Computed properties of Pt4NbV3 (I4/mmm)

This crystal was modelled from CoV (P4/mmm) by replacing 25% of the V by Nb in an ordered pattern, then replacing Co by Pt.

r2SCAN: meta-GGA DFT, gave the structure
HSE06: hybrid DFT, relaxed for itself
PBEsol: plane-wave DFT, relaxed for itself

Computing times, on virtual CPUs of a shared Intel Xeon server
Method | k-points | One run
r2SCAN | 9×9×9 | 2.5 min on 1 CPU
PBEsol | 9×9×9 | 2.1 min on 1 CPU
r2SCAN+rVV10 | 9×9×9 | 2.4 min on 1 CPU
HSEsol | 7×7×7 | 2.3 min on 6 CPUs
HSE06 | 7×7×7 | 95 s on 6 CPUs
One run is the wall time to compute the 8-atom cell from scratch, at fixed geometry with those k-points, plus any analysis of its bands, orbitals and charges, which differs between methods.

HSE06 tends to make a metal's bands too wide and its moments too large, so a GGA is often nearer to measurement. The density of states is a broadened average over interpolated bands, and can be 20% or more from the value at the Fermi level itself.

The crystal is tetragonal (I4/mmm). Its primitive cell in JSON:
{"lattice_angstrom": [[2.7133, 2.7133, 3.9599], [-2.7133, 2.7133, -3.9599], [-2.7133, -2.7133, 3.9599]], "species": ["Nb", "V", "V", "V", "Pt", "Pt", "Pt", "Pt"], "fractional": [[0.0, 0.0, 0.0], [0.0, 0.5, 0.5], [0.5, 0.0, 0.5], [0.5, 0.5, 0.0], [0.5, 0.0, 0.0], [0.5, 0.5, 0.5], [0.0, 0.0, 0.5], [0.0, 0.5, 0.0]]}

Property | r2SCAN | HSE06 | PBEsol
Formation energy (eV/atom) | −0.622 | −0.686 | −0.589
Volume per atom (Å³) | 14.58 | 14.41 | 14.33
Bulk modulus (GPa) | n/a | n/a | 266
Density of states at E_F (states/eV per atom) | 0.61 | 0.49 | 0.66
Shear modulus (GPa) | n/a | n/a | 151

It has no band gap in r2SCAN, and the states at the Fermi level are mainly V d. It has none in HSEsol or HSE06 either. The machine-learned potential SevenNet-0 disagrees on the shear modulus, giving 44 GPa.

At 0 K, r2SCAN finds no imaginary vibration at the zone centre, though the machine-learned potential SevenNet-0 finds it unstable, with imaginary vibration at the zone centre (down to 95i cm⁻¹).